Relaxed structures: BaV2SnO6

In BaV2SnO6, every Sn atom was replaced by Hf or Pb. Each began in the structure of BaV2SnO6, and the atoms and the lattice relaxed within its symmetry.

BaV2HfO6 (P4/mmm), spin-polarized, unstable to distortion according to a learned potential, relaxed in PBEsol (VASP):
{"group": "P4/mmm", "cell": {"a": 3.859, "c": 7.503}, "sites": [["Ba", "1d", 0.5, 0.5, 0.5], ["Hf", "1c", 0.5, 0.5, 0], ["O", "1a", 0, 0, 0], ["O", "1b", 0, 0, 0.5], ["O", "4i", 0, 0.5, 0.2027], ["V", "2g", 0, 0, 0.2436]]}

BaV2PbO6 (P4/mmm), spin-polarized, unstable to distortion according to a learned potential, relaxed in PBEsol (VASP) (doubtful):
{"group": "P4/mmm", "cell": {"a": 3.878, "c": 7.729}, "sites": [["Ba", "1d", 0.5, 0.5, 0.5], ["O", "1a", 0, 0, 0], ["O", "1b", 0, 0, 0.5], ["O", "4i", 0, 0.5, 0.2461], ["Pb", "1c", 0.5, 0.5, 0], ["V", "2g", 0, 0, 0.2471]]}
